Relaxed structures from a DFT study of S on O's site in HfO2 (P21/c)

They can include metastable forms and reference structures, such as a clean host or a free molecule. Learned potentials proposed many of the starting structures, and made any amorphous part.

A periodic cell (Hf48O95S, charge +5, atomic moments summing to 0.8 μB), relaxed in r2SCAN:
144
Lattice="-4.249 10.3634 -5.2171 -4.249 -10.3634 -5.2171 -6.8419 0 10.4537" pbc="T T T"
Hf -7.726 0.024 -8.987
O -9.002 1.272 -7.827
S -6.437 2.608 -7.758
O -8.665 -1.333 -7.729
O -6.852 -4.284 -7.015
Hf -10.312 -0.242 -6.724
Hf -8.031 -2.796 -6.284
O -6.314 3.45 -6.185
Hf -8.384 2.465 -6.137
O -6.293 -6.902 -5.993
O -6.339 -1.572 -6.003
O -4.504 1.254 -5.391
O -4.396 -9.111 -5.3
O -4.511 -3.904 -5.314
O -9.737 1.247 -5.268
O -4.456 6.468 -5.308
O -9.119 -1.246 -5.114
O -7.245 1.589 -4.685
O -7.281 -3.44 -4.429
O -7.287 6.862 -4.431
Hf -5.61 -7.534 -4.125
Hf -10.688 -2.36 -4.112
Hf -5.605 -2.326 -4.128
Hf -5.544 2.761 -4.125
Hf -5.631 7.955 -4.126
Hf -8.49 -4.94 -3.703
Hf -3.499 -4.885 -3.691
Hf -8.476 0.192 -3.688
Hf -3.325 0.221 -3.68
Hf -8.472 5.4 -3.654
Hf -3.339 5.409 -3.666
O -6.779 4.222 -3.467
O -6.768 -6.029 -3.409
O -11.882 -0.858 -3.361
O -6.772 -0.881 -3.379
O -4.91 1.346 -2.75
O -10.053 -3.828 -2.708
O -4.949 -3.813 -2.715
O -10.021 1.335 -2.7
O -4.925 6.518 -2.72
O -4.522 -6.481 -2.46
O -9.545 -1.309 -2.488
O -4.438 -1.32 -2.496
O -4.43 3.848 -2.504
O -9.569 3.851 -2.477
O -7.64 0.951 -1.904
O -7.756 -4.266 -1.811
O -2.59 -4.34 -1.84
O -2.6 0.884 -1.811
O -7.704 6.052 -1.817
O -12.844 0.924 -1.688
Hf -6.111 -5.347 -1.498
Hf -11.122 -0.194 -1.522
Hf -5.988 -0.222 -1.513
Hf -5.979 4.976 -1.528
Hf -8.912 -2.767 -1.061
Hf -3.794 -2.799 -1.08
Hf -8.8 2.393 -1.141
Hf -3.78 2.385 -1.076
Hf -8.899 7.555 -1.071
O -7.196 -6.898 -0.761
O -7.202 -1.669 -0.768
O -2.078 -1.733 -0.805
O -7.138 3.481 -0.802
O -7.191 8.64 -0.784
O -12.319 -1.655 -0.724
O -12.285 3.48 -0.654
O -10.495 -3.874 -0.082
O -5.356 -3.931 -0.103
O -10.41 1.286 -0.131
O -5.325 1.259 -0.111
O -10.461 6.441 -0.08
O -5.349 6.451 -0.114
O -9.998 -6.412 0.134
O -4.853 -1.272 0.121
O -9.996 -1.224 0.138
O -4.846 3.935 0.118
O -9.87 3.96 0.097
O -4.939 -6.436 0.175
O -8.148 -3.467 0.808
O -8.125 1.72 0.78
O -3.002 1.697 0.811
O -8.142 6.922 0.82
O -8.216 -8.635 0.856
O -13.277 -3.404 0.858
Hf -11.227 2.767 0.97
Hf -11.552 -2.362 1.113
Hf -6.424 -2.385 1.094
Hf -6.408 2.82 1.1
Hf -6.547 -7.562 1.177
O -13.305 1.83 1.173
Hf -9.347 -4.936 1.532
Hf -9.225 0.195 1.523
Hf -4.229 0.215 1.53
Hf -9.264 5.431 1.544
O -7.58 -0.89 1.844
O -2.487 -0.87 1.818
O -7.602 4.308 1.83
O -7.667 -6.063 1.878
O -12.765 -0.724 1.943
O -12.911 3.976 1.981
O -5.792 -3.855 2.522
O -10.902 -3.841 2.526
O -10.823 1.312 2.485
O -5.78 1.335 2.507
O -10.912 6.498 2.524
O -10.375 -1.369 2.746
O -5.279 -1.337 2.742
O -10.463 3.876 2.688
O -5.292 3.861 2.738
O -10.416 9.023 2.749
O -10.422 -6.51 2.758
O -8.581 -4.325 3.427
O -8.572 0.859 3.436
O -3.463 0.896 3.418
O -8.582 6.072 3.438
Hf -11.999 -5.377 3.712
Hf -6.859 -5.371 3.708
Hf -6.844 -0.225 3.732
Hf -6.845 4.984 3.715
Hf -11.76 -0.306 3.753
Hf -11.885 5.127 3.766
Hf -9.798 -7.912 4.121
Hf -9.716 2.385 4.136
Hf -4.672 2.379 4.146
Hf -9.715 -2.863 4.169
Hf -9.714 7.582 4.152
O -8.058 3.492 4.431
O -8.041 -1.738 4.453
O -6.237 1.262 5.124
O -10.917 3.938 5.334
O -10.891 9.075 5.32
O -10.833 -6.427 5.393
O -10.795 -1.276 5.354
O -5.732 -1.253 5.362
O -8.976 -3.584 6.043
O -9.044 1.744 6.025
Hf -7.291 -2.38 6.315
Hf -7.307 2.815 6.313
Hf -5.112 0.212 6.781
O -8.478 -0.882 7.046
O -8.482 4.321 7.052
O -6.66 1.35 7.744
Hf -7.754 -0.219 8.907

A periodic cell (Hf24O47S, charge +2), relaxed in r2SCAN:
72
Lattice="5.9776 -5.1817 -5.2301 5.9776 5.1817 -5.2301 3.3847 0 10.4407" pbc="T T T"
O 8.471 0.843 -7.032
Hf 10.146 -0.243 -6.732
Hf 7.3 2.348 -6.341
O 9.004 -1.788 -5.98
O 10.757 1.281 -5.319
O 6.172 3.861 -5.153
O 6.254 -1.309 -5.084
O 11.358 -1.228 -5.134
O 7.986 1.77 -4.419
O 8.083 -3.58 -4.168
Hf 9.891 -2.329 -4.128
Hf 9.688 2.8 -4.112
Hf 6.875 0.217 -3.71
Hf 11.994 0.233 -3.729
O 8.652 -0.771 -3.491
O 5.362 -3.902 -2.665
O 5.286 1.343 -2.733
O 10.432 1.341 -2.731
S 8.157 -3.274 -2.451
O 5.716 -1.284 -2.495
O 10.917 -1.328 -2.507
O 5.795 3.849 -2.503
O 12.784 0.927 -1.898
O 2.442 0.881 -1.754
O 7.635 0.911 -1.849
Hf 14.43 -0.236 -1.58
Hf 4.159 -0.154 -1.52
Hf 9.331 -0.192 -1.548
Hf 6.465 2.372 -1.11
Hf 6.209 -2.657 -1.015
O 3.022 -1.71 -0.786
O 8.142 3.58 -0.802
O 8.039 -1.596 -0.716
O 4.896 1.297 -0.144
O 10.013 1.258 -0.143
O 10.441 -1.283 0.091
O 5.289 -1.224 0.143
O 7.231 -3.6 0.572
O 7.249 1.693 0.739
O 12.342 1.662 0.784
Hf 8.894 -2.397 1.036
Hf 8.919 2.81 1.07
Hf 0.731 0.019 1.45
Hf 6.107 0.217 1.493
Hf 11.122 0.192 1.493
O 12.839 -0.91 1.826
O 7.701 4.267 1.814
O 7.712 -0.984 1.867
O 2.533 -0.86 1.889
O 4.654 1.3 2.425
O 9.529 -3.853 2.457
O 9.568 1.31 2.46
O 4.937 -1.357 2.728
O 10.061 -1.355 2.709
O 10.028 3.838 2.708
O 6.833 0.873 3.403
Hf 3.5 -0.282 3.683
Hf 8.482 -0.238 3.703
Hf 5.612 -2.832 4.137
Hf 10.632 -2.761 4.079
Hf 5.606 2.358 4.1
O 7.264 3.478 4.424
O 7.313 -1.723 4.47
O 4.006 1.239 5.046
O 9.179 -3.962 5.108
O 9.119 1.221 5.094
O 4.526 -1.274 5.333
O 6.29 1.692 6.014
Hf 8.021 -2.367 6.328
Hf 7.979 2.742 6.291
Hf 5.12 0.197 6.747
O 6.819 -0.881 7.049

A periodic cell (Hf24O47S, charge +2), relaxed in r2SCAN:
72
Lattice="5.9776 -5.1817 -5.2301 5.9776 5.1817 -5.2301 3.3847 0 10.4407" pbc="T T T"
O 8.524 0.885 -7.046
Hf 10.211 -0.229 -6.747
Hf 7.297 -2.792 -6.325
Hf 7.336 2.369 -6.332
O 9.01 -1.735 -6.047
O 10.802 1.28 -5.34
O 6.269 3.926 -5.157
O 6.239 -1.261 -5.122
O 11.269 -1.325 -5.128
O 8.02 -3.466 -4.356
O 8.023 1.783 -4.391
Hf 9.731 -2.369 -4.149
Hf 9.755 2.795 -4.132
Hf 6.878 0.222 -3.726
Hf 11.995 0.16 -3.73
O 8.604 -0.825 -3.464
O 5.522 -3.84 -2.696
O 5.284 1.333 -2.743
O 10.419 1.315 -2.74
O 5.767 -1.287 -2.522
O 10.905 -1.327 -2.526
O 5.819 3.841 -2.534
O 12.777 0.86 -1.889
O 2.476 0.872 -1.817
O 7.605 0.866 -1.812
Hf 4.174 -0.2 -1.556
Hf 9.337 -0.206 -1.564
Hf 14.488 -0.225 -1.587
Hf 6.327 -2.648 -1.051
Hf 6.345 2.31 -1.14
O 8.201 -1.845 -0.947
O 8.054 3.574 -0.941
O 3.056 -1.707 -0.778
S 7.56 -5.123 -0.585
O 4.86 1.23 -0.131
O 9.998 1.283 -0.149
O 5.371 -1.24 0.077
O 10.483 -1.225 0.075
O 7.238 1.73 0.707
O 7.15 -3.343 0.779
O 12.352 1.688 0.763
Hf 8.956 -2.368 1.033
Hf 8.965 2.766 1.098
Hf 0.884 0.137 1.424
Hf 6.11 0.246 1.454
Hf 11.162 0.206 1.504
O 7.805 -0.833 1.72
O 12.877 -0.859 1.805
O 2.678 -0.755 1.879
O 7.694 4.159 1.877
O 9.548 -3.855 2.42
O 4.503 1.336 2.461
O 9.588 1.333 2.468
O 5.066 -1.393 2.661
O 10.067 -1.342 2.701
O 10.077 3.839 2.68
O 6.781 0.877 3.366
Hf 3.744 -0.183 3.632
Hf 8.497 -0.22 3.671
Hf 5.648 -2.871 4.105
Hf 5.663 2.438 4.112
O 7.329 -1.725 4.395
O 7.332 3.504 4.448
O 9.129 -3.94 5.074
O 4.156 1.302 5.059
O 9.147 1.254 5.071
O 4.503 -1.265 5.286
O 6.375 1.731 6.017
Hf 8.073 -2.374 6.282
Hf 8.055 2.811 6.293
Hf 5.179 0.233 6.718
O 6.854 -0.894 7.006

A periodic cell (Hf24O47S, charge -1, atomic moments summing to 0.8 μB), relaxed in r2SCAN:
72
Lattice="5.9776 -5.1817 -5.2301 5.9776 5.1817 -5.2301 3.3847 0 10.4407" pbc="T T T"
O 8.465 0.866 -7.012
Hf 10.216 -0.198 -6.757
Hf 7.262 -2.777 -6.282
Hf 7.292 2.381 -6.311
O 8.992 -1.706 -6.029
O 10.732 1.322 -5.324
O 6.198 -1.246 -5.093
O 11.283 -1.249 -5.114
O 6.208 3.933 -5.114
O 8 -3.449 -4.359
O 7.985 1.772 -4.375
Hf 9.749 -2.361 -4.131
Hf 9.73 2.802 -4.107
Hf 11.996 0.252 -3.764
Hf 6.846 0.221 -3.691
O 8.565 -0.852 -3.425
O 5.261 -3.797 -2.743
O 5.267 1.326 -2.727
O 10.372 1.301 -2.726
O 5.732 -1.278 -2.501
O 10.88 -1.335 -2.507
O 5.73 3.774 -2.546
O 7.551 0.798 -1.771
O 12.675 0.786 -1.796
O 2.443 0.893 -1.78
Hf 9.32 -0.219 -1.528
Hf 14.42 -0.214 -1.549
Hf 4.155 -0.149 -1.523
S 7.323 -4.704 -1.242
Hf 6.465 2.379 -1.076
Hf 6.274 -2.588 -1.007
O 8.322 3.226 -0.884
O 8.124 -1.753 -0.818
O 3.022 -1.711 -0.803
O 9.981 1.212 -0.094
O 4.834 1.298 -0.11
O 10.444 -1.27 0.11
O 5.273 -1.161 0.123
O 12.271 1.723 0.809
O 7.14 1.794 0.844
O 6.993 -3.192 1.029
Hf 8.838 -2.357 1.106
Hf 8.901 2.793 1.066
Hf 0.866 0.183 1.513
Hf 11.098 0.208 1.53
Hf 5.98 0.267 1.553
O 7.756 4.377 1.729
O 2.643 -0.818 1.826
O 12.831 -0.848 1.786
O 7.782 -0.73 1.757
O 9.501 -3.826 2.507
O 4.383 1.345 2.537
O 9.542 1.352 2.51
O 5.07 -1.4 2.655
O 10.025 -1.334 2.732
O 10.026 3.857 2.728
O 6.692 0.842 3.466
Hf 3.57 -0.333 3.721
Hf 8.44 -0.201 3.69
Hf 5.565 -2.856 4.123
Hf 5.536 2.394 4.155
O 7.302 -1.757 4.375
O 7.298 3.424 4.382
O 9.084 -3.93 5.103
O 4.008 1.235 5.144
O 9.097 1.259 5.105
O 4.58 -1.28 5.361
O 6.289 1.747 6.058
Hf 7.988 -2.36 6.299
Hf 8.009 2.795 6.302
Hf 5.098 0.235 6.756
O 6.828 -0.841 7.022

A periodic cell (Hf24O47S, charge +6), relaxed in r2SCAN:
72
Lattice="5.9776 -5.1817 -5.2301 5.9776 5.1817 -5.2301 3.3847 0 10.4407" pbc="T T T"
O 8.521 0.908 -7.045
Hf 10.179 -0.24 -6.811
Hf 7.292 2.339 -6.28
O 9.047 -1.702 -5.935
O 11.56 -1.228 -5.264
O 10.842 1.204 -5.323
O 6.211 -1.315 -5.123
O 6.196 3.841 -5.111
Hf 10.197 -2.316 -4.426
O 8.062 1.623 -4.358
O 8.05 -3.537 -4.255
Hf 9.832 2.586 -4.211
Hf 6.571 -5.1 -3.73
Hf 6.773 0.156 -3.707
Hf 12.125 0.192 -3.679
O 8.544 -1.368 -3.346
S 8.196 -2.854 -2.831
O 5.28 -3.905 -2.723
O 5.337 1.242 -2.706
O 10.491 1.313 -2.674
O 11.001 -1.33 -2.608
O 5.79 3.745 -2.564
O 5.774 -1.384 -2.522
O 7.619 -4.734 -1.984
O 7.707 0.703 -1.887
O 2.545 0.918 -1.755
O 12.83 0.874 -1.848
Hf 4.177 -0.279 -1.501
Hf 9.457 -0.229 -1.469
Hf 6.613 2.259 -1.182
Hf 6.407 -2.827 -1.051
Hf 11.61 2.273 -1.015
O 8.291 3.296 -0.914
O 8.217 -1.775 -0.804
O 2.927 -1.594 -0.529
O 4.902 1.185 -0.053
O 10.02 1.172 -0.073
O 5.417 -1.396 0.033
O 10.504 -1.313 0.115
O 7.263 -3.547 0.699
O 7.213 1.642 0.728
O 12.347 1.609 0.751
Hf 8.957 -2.465 1.085
Hf 8.934 2.71 1.109
Hf 6.134 0.05 1.413
Hf 11.123 0.171 1.56
O 7.731 -0.982 1.817
O 12.825 -0.95 1.828
O 7.811 4.262 1.771
O 4.476 -1.097 2.421
O 9.591 -3.883 2.522
O 9.514 1.272 2.528
O 10.02 -1.354 2.745
O 3.661 1.774 2.67
O 10.078 3.787 2.745
O 6.431 0.811 3.267
Hf 8.433 -0.237 3.697
Hf 8.514 4.907 3.675
Hf 3.411 -0.278 3.913
Hf 10.648 -2.798 4.076
Hf 5.631 2.417 4.217
O 7.322 3.405 4.418
O 7.223 -1.672 4.458
O 9.169 -3.962 5.116
O 9.107 1.196 5.117
O 4.042 1.198 5.178
O 4.539 -1.343 5.354
O 6.358 1.61 6
Hf 8.005 -2.383 6.305
Hf 8.014 2.701 6.318
Hf 5.157 0.15 6.801
O 6.808 -0.992 7.152

A periodic cell (Hf24O47S, charge +6), relaxed in r2SCAN:
72
Lattice="5.9776 -5.1817 -5.2301 5.9776 5.1817 -5.2301 3.3847 0 10.4407" pbc="T T T"
O 8.476 0.848 -7.03
Hf 10.122 -0.299 -6.753
Hf 7.287 2.345 -6.339
O 9.017 -1.808 -5.854
O 10.651 1.227 -5.261
O 11.466 -1.229 -5.212
O 6.148 3.865 -5.152
O 6.253 -1.274 -5.069
O 7.952 1.714 -4.352
Hf 10.164 -2.429 -4.249
Hf 9.608 2.823 -4.047
Hf 12.056 0.234 -3.736
Hf 6.672 0.3 -3.729
O 8.226 -3.434 -3.646
O 8.374 -1.12 -3.403
S 7.79 -2.345 -2.672
O 10.409 1.321 -2.712
O 5.256 1.36 -2.724
O 5.42 -3.95 -2.609
O 10.905 -1.276 -2.618
O 5.796 3.823 -2.54
O 5.625 -1.248 -2.44
O 12.817 0.973 -1.957
O 7.649 0.744 -1.808
O 2.431 0.915 -1.731
Hf 14.444 -0.224 -1.564
Hf 4.096 -0.165 -1.498
Hf 9.491 -0.047 -1.514
O 8.541 -2.12 -1.354
Hf 6.569 2.352 -1.144
Hf 5.956 -2.755 -0.953
O 8.216 3.51 -0.837
O 2.995 -1.722 -0.724
O 4.948 1.256 -0.136
O 10.058 1.28 -0.107
O 10.366 -1.268 0.069
O 5.245 -1.264 0.184
O 7.215 -3.539 0.419
O 12.412 1.607 0.755
O 7.212 1.734 0.763
Hf 8.946 -2.49 1.06
Hf 8.921 2.81 1.095
Hf 0.741 -0.026 1.472
Hf 6.106 0.194 1.511
Hf 11.122 0.201 1.515
O 7.737 -0.982 1.671
O 7.745 4.315 1.793
O 12.776 -0.967 1.88
O 2.541 -0.769 1.944
O 9.523 -3.832 2.473
O 4.558 1.313 2.495
O 9.566 1.311 2.468
O 4.963 -1.372 2.742
O 10.031 -1.348 2.683
O 10.023 3.841 2.728
O 6.805 0.855 3.372
Hf 3.594 -0.314 3.75
Hf 8.479 -0.208 3.66
Hf 10.624 -2.711 4.045
Hf 5.592 2.362 4.109
Hf 5.675 -2.815 4.153
O 7.35 -1.716 4.449
O 7.21 3.533 4.421
O 4.003 1.198 5.091
O 9.066 1.238 5.08
O 9.319 -3.922 5.163
O 4.566 -1.294 5.346
O 6.268 1.688 5.985
Hf 8.008 -2.359 6.31
Hf 7.934 2.766 6.272
Hf 5.128 0.183 6.762
O 6.799 -0.898 7.067

A periodic cell (Hf24O47S, charge +6), relaxed in r2SCAN:
72
Lattice="5.9776 -5.1817 -5.2301 5.9776 5.1817 -5.2301 3.3847 0 10.4407" pbc="T T T"
O 8.503 0.965 -7.053
Hf 10.046 -0.188 -6.756
Hf 7.293 2.418 -6.269
O 9.006 -1.698 -6.031
O 10.837 1.231 -5.376
O 11.377 -1.382 -5.182
O 6.207 -1.259 -5.144
O 6.186 3.939 -5.09
O 8.094 -3.555 -4.504
O 8.04 1.8 -4.345
Hf 9.753 -2.367 -4.169
Hf 9.881 2.583 -4.245
Hf 6.688 -4.802 -4.013
Hf 6.883 0.202 -3.725
Hf 12.04 0.168 -3.733
O 8.593 -0.872 -3.477
O 5.469 -3.786 -2.737
O 10.458 1.264 -2.745
O 5.303 1.459 -2.73
O 10.923 -1.345 -2.583
O 5.747 -1.23 -2.533
O 6.199 4.062 -2.303
O 2.511 0.947 -1.878
O 12.765 0.851 -1.913
O 7.628 0.815 -1.806
Hf 9.377 -0.228 -1.578
Hf 14.451 -0.215 -1.636
Hf 4.116 -0.233 -1.535
S 7.044 4.769 -1.19
Hf 6.428 -2.613 -1.098
Hf 6.34 2.098 -1.05
O 8.098 3.667 -0.957
O 8.238 -1.821 -0.933
O 2.938 -1.537 -0.552
O 4.86 1.145 -0.104
O 9.98 1.271 -0.135
O 5.411 -1.322 0.046
O 10.516 -1.245 0.054
O 7.213 -3.483 0.679
O 12.347 1.643 0.722
O 7.251 1.678 0.743
Hf 8.917 -2.39 1.036
Hf 8.99 2.722 1.153
Hf 6.087 0.177 1.486
Hf 11.136 0.196 1.469
O 7.778 4.279 1.696
O 7.743 -0.913 1.771
O 13.022 -0.862 1.818
O 9.546 -3.844 2.442
O 4.459 1.323 2.457
O 9.578 1.314 2.486
O 4.787 -1.39 2.558
O 10.077 -1.309 2.669
O 10.053 3.832 2.721
O 1.928 0.522 3.12
O 6.674 0.784 3.391
Hf 8.472 -0.229 3.668
Hf 3.838 -0.114 3.759
Hf 10.677 -2.749 4.041
Hf 5.625 -2.892 4.121
Hf 5.615 2.444 4.061
O 7.338 3.42 4.305
O 7.245 -1.688 4.41
O 9.066 -3.865 4.996
O 4.08 1.287 5.113
O 9.149 1.257 5.077
O 4.508 -1.297 5.301
O 6.326 1.683 5.944
Hf 7.963 2.702 6.172
Hf 7.989 -2.305 6.264
Hf 5.142 0.228 6.764
O 6.769 -0.951 7.094

A periodic cell (Hf24O47S, charge +6), relaxed in HSE06:
72
Lattice="5.9776 -5.1817 -5.2301 5.9776 5.1817 -5.2301 3.3847 0 10.4407" pbc="T T T"
O 8.461 0.867 -7.069
Hf 10.14 -0.221 -6.823
Hf 7.288 2.346 -6.31
O 9.001 -1.771 -6.023
O 11.437 -1.158 -5.252
O 10.677 1.282 -5.279
O 6.144 3.848 -5.157
O 6.268 -1.29 -5.118
Hf 9.977 -2.133 -4.304
O 7.897 1.825 -4.308
Hf 9.618 2.823 -4.075
O 7.975 -3.271 -3.702
Hf 6.866 0.161 -3.693
Hf 12.069 0.252 -3.723
O 8.731 -0.694 -3.569
O 5.293 1.296 -2.67
O 10.457 1.37 -2.697
O 5.486 -3.95 -2.598
O 11.022 -1.296 -2.593
O 5.791 3.79 -2.553
O 5.73 -1.355 -2.495
S 8.477 -3.449 -2.286
O 12.839 0.96 -1.932
Hf 9.448 -0.086 -1.654
O 7.585 0.674 -1.708
O 2.431 0.873 -1.701
Hf 14.456 -0.234 -1.554
O 8.236 -2.189 -1.494
Hf 4.135 -0.159 -1.509
Hf 6.465 2.291 -1.107
Hf 6.034 -2.713 -0.964
O 8.176 3.389 -0.824
O 3.003 -1.723 -0.738
O 10.053 1.233 -0.115
O 10.265 -1.322 0.002
O 4.833 1.298 -0.009
O 5.262 -1.235 0.132
O 7.222 -3.49 0.504
O 12.413 1.62 0.763
O 7.163 1.727 0.803
Hf 8.94 -2.507 1.111
Hf 8.896 2.743 1.125
Hf 0.744 -0.048 1.451
Hf 6.109 0.152 1.479
Hf 11.108 0.201 1.491
O 7.718 -0.943 1.642
O 12.808 -0.923 1.802
O 7.777 4.333 1.768
O 2.57 -0.72 1.937
O 9.546 -3.844 2.504
O 9.521 1.29 2.492
O 4.933 -1.316 2.738
O 9.98 -1.337 2.672
O 4.029 1.594 2.663
O 10.028 3.818 2.742
O 6.581 0.847 3.348
Hf 8.432 -0.179 3.682
Hf 3.517 -0.468 3.88
Hf 10.609 -2.719 4.028
Hf 5.671 -2.842 4.17
Hf 5.614 2.44 4.218
O 7.337 -1.7 4.446
O 7.256 3.486 4.436
O 3.964 1.147 5.137
O 9.059 1.204 5.103
O 9.292 -3.946 5.151
O 4.555 -1.365 5.401
O 6.246 1.72 6.055
Hf 8.061 -2.371 6.306
Hf 7.998 2.707 6.324
Hf 5.146 0.143 6.802
O 6.848 -0.891 7.066

A periodic cell (Hf24O47S, charge +5, net moment 1 μB), relaxed in HSE06:
72
Lattice="5.9776 -5.1817 -5.2301 5.9776 5.1817 -5.2301 3.3847 0 10.4407" pbc="T T T"
O 8.511 0.882 -7.057
Hf 10.167 -0.253 -6.764
Hf 7.262 -2.734 -6.34
Hf 7.292 2.339 -6.342
O 9.016 -1.726 -5.896
O 10.705 1.249 -5.262
O 11.441 -1.238 -5.201
O 6.164 3.862 -5.165
O 6.243 -1.271 -5.086
O 7.996 1.67 -4.401
Hf 10.081 -2.438 -4.282
O 8.014 -3.368 -4.055
Hf 9.634 2.808 -4.067
Hf 12.022 0.219 -3.723
Hf 6.718 0.26 -3.724
O 8.404 -1.235 -3.27
O 5.274 1.326 -2.737
O 10.406 1.311 -2.714
O 5.466 -3.939 -2.611
S 8.022 -2.582 -2.56
O 10.859 -1.31 -2.591
O 5.717 -1.326 -2.475
O 5.808 3.822 -2.549
O 7.675 0.837 -1.89
O 12.804 0.959 -1.944
O 2.464 0.908 -1.728
Hf 14.442 -0.228 -1.577
Hf 4.131 -0.197 -1.516
Hf 9.446 -0.078 -1.482
Hf 6.555 2.364 -1.155
O 8.156 -1.752 -1.001
Hf 6.096 -2.732 -0.938
O 8.197 3.536 -0.816
O 2.989 -1.702 -0.716
O 4.943 1.258 -0.155
O 10.045 1.28 -0.098
O 10.404 -1.267 0.076
O 5.267 -1.258 0.164
O 7.25 -3.617 0.489
O 7.231 1.695 0.735
O 12.394 1.624 0.763
Hf 8.932 -2.457 1.05
Hf 8.92 2.809 1.098
Hf 0.758 0.009 1.43
Hf 6.097 0.199 1.51
Hf 11.132 0.196 1.524
O 7.719 -0.984 1.75
O 7.704 4.266 1.817
O 12.811 -0.939 1.861
O 2.545 -0.752 1.944
O 9.547 -3.846 2.463
O 4.5 1.303 2.464
O 9.563 1.307 2.48
O 4.95 -1.377 2.735
O 10.043 -1.354 2.706
O 10.032 3.837 2.714
O 6.782 0.864 3.368
Hf 3.572 -0.302 3.745
Hf 8.476 -0.223 3.672
Hf 5.59 2.376 4.099
Hf 5.665 -2.821 4.157
O 7.225 3.517 4.428
O 7.328 -1.707 4.47
O 3.986 1.245 5.047
O 9.212 -3.944 5.118
O 9.082 1.237 5.088
O 4.554 -1.275 5.347
O 6.274 1.69 5.985
Hf 8.034 -2.387 6.317
Hf 7.954 2.764 6.273
Hf 5.142 0.192 6.765
O 6.827 -0.904 7.076

A periodic cell (Hf24O47S, charge +4), relaxed in HSE06:
72
Lattice="5.9776 -5.1817 -5.2301 5.9776 5.1817 -5.2301 3.3847 0 10.4407" pbc="T T T"
O 8.514 0.887 -7.057
Hf 10.171 -0.252 -6.748
Hf 7.277 -2.745 -6.302
Hf 7.293 2.337 -6.339
O 9.014 -1.715 -5.905
O 10.723 1.259 -5.282
O 11.404 -1.255 -5.172
O 6.173 3.878 -5.158
O 6.217 -1.265 -5.081
O 8.008 1.662 -4.412
O 8.027 -3.403 -4.176
Hf 10.003 -2.478 -4.224
Hf 9.647 2.802 -4.079
Hf 12.01 0.208 -3.745
Hf 6.722 0.26 -3.705
O 8.344 -1.185 -3.266
O 5.266 1.347 -2.733
O 10.398 1.283 -2.731
O 5.453 -3.918 -2.63
O 10.85 -1.334 -2.574
S 8.138 -2.594 -2.488
O 5.685 -1.294 -2.47
O 5.818 3.852 -2.538
O 12.795 0.948 -1.954
O 7.674 0.887 -1.889
O 2.459 0.91 -1.749
Hf 14.44 -0.228 -1.583
Hf 4.13 -0.188 -1.507
Hf 9.424 -0.092 -1.488
Hf 6.529 2.388 -1.142
Hf 6.131 -2.706 -0.973
O 8.082 -1.686 -0.913
O 8.184 3.562 -0.801
O 2.98 -1.69 -0.712
O 4.939 1.265 -0.156
O 10.041 1.275 -0.109
O 10.405 -1.271 0.077
O 5.269 -1.255 0.163
O 7.26 -3.641 0.476
O 7.256 1.678 0.721
O 12.382 1.622 0.766
Hf 8.93 -2.458 1.05
Hf 8.924 2.811 1.09
Hf 0.77 0.062 1.415
Hf 6.125 0.191 1.492
Hf 11.13 0.186 1.527
O 7.728 -1.014 1.79
O 7.692 4.248 1.821
O 12.817 -0.936 1.862
O 2.544 -0.762 1.948
O 4.589 1.227 2.439
O 9.541 -3.858 2.454
O 9.569 1.303 2.476
O 4.951 -1.414 2.733
O 10.061 -1.361 2.721
O 10.028 3.834 2.71
O 6.825 0.871 3.366
Hf 3.585 -0.311 3.725
Hf 8.489 -0.238 3.684
Hf 5.606 2.36 4.083
Hf 5.664 -2.837 4.153
O 7.229 3.52 4.431
O 7.311 -1.706 4.476
O 3.992 1.25 5.022
O 9.167 -3.941 5.103
O 9.091 1.245 5.09
O 4.554 -1.274 5.343
O 6.283 1.691 5.98
Hf 8.023 -2.38 6.326
Hf 7.964 2.778 6.275
Hf 5.143 0.2 6.76
O 6.808 -0.907 7.08

A periodic cell (Hf24O47S, charge +3, net moment 1 μB), relaxed in HSE06:
72
Lattice="5.9776 -5.1817 -5.2301 5.9776 5.1817 -5.2301 3.3847 0 10.4407" pbc="T T T"
O 8.465 0.839 -7.03
Hf 10.137 -0.284 -6.75
Hf 7.27 -2.803 -6.287
Hf 7.295 2.342 -6.33
O 9.015 -1.793 -6.002
O 10.68 1.238 -5.28
O 6.234 -1.296 -5.078
O 11.352 -1.255 -5.15
O 6.18 3.884 -5.147
O 7.948 1.785 -4.361
O 8.034 -3.519 -4.302
Hf 9.844 -2.4 -4.16
Hf 9.632 2.83 -4.07
Hf 6.845 0.199 -3.694
Hf 11.994 0.186 -3.731
O 8.633 -0.79 -3.488
O 5.289 1.327 -2.719
O 10.416 1.324 -2.722
O 5.38 -3.922 -2.638
O 10.913 -1.352 -2.529
O 5.714 -1.332 -2.468
O 5.8 3.845 -2.52
S 8.216 -2.918 -2.22
O 12.763 0.897 -1.901
O 7.618 0.829 -1.783
O 2.45 0.86 -1.774
Hf 14.425 -0.248 -1.571
Hf 9.407 -0.106 -1.583
Hf 4.163 -0.164 -1.512
Hf 6.47 2.378 -1.107
Hf 6.066 -2.752 -0.972
O 8.095 -1.826 -0.976
O 8.161 3.551 -0.801
O 3.021 -1.717 -0.749
O 4.901 1.272 -0.127
O 10.023 1.268 -0.13
O 10.355 -1.28 0.074
O 5.279 -1.255 0.163
O 7.194 -3.587 0.564
O 7.224 1.711 0.764
O 12.34 1.653 0.795
Hf 8.921 -2.464 1.103
Hf 8.916 2.796 1.079
Hf 0.76 0.087 1.432
Hf 6.091 0.218 1.496
Hf 11.108 0.177 1.507
O 7.728 -0.98 1.753
O 12.82 -0.926 1.817
O 7.712 4.272 1.806
O 2.538 -0.771 1.951
O 9.532 -3.871 2.482
O 4.581 1.25 2.465
O 9.557 1.295 2.468
O 4.936 -1.387 2.744
O 10.047 -1.385 2.72
O 10.026 3.818 2.711
O 6.811 0.848 3.391
Hf 3.541 -0.302 3.734
Hf 8.493 -0.239 3.687
Hf 5.607 2.349 4.105
Hf 5.645 -2.841 4.154
O 7.259 3.465 4.425
O 7.322 -1.729 4.452
O 9.111 -3.963 5.113
O 3.985 1.237 5.07
O 9.113 1.218 5.092
O 4.544 -1.281 5.337
O 6.285 1.691 6.007
Hf 8.025 -2.382 6.323
Hf 7.995 2.747 6.297
Hf 5.144 0.183 6.764
O 6.831 -0.895 7.057
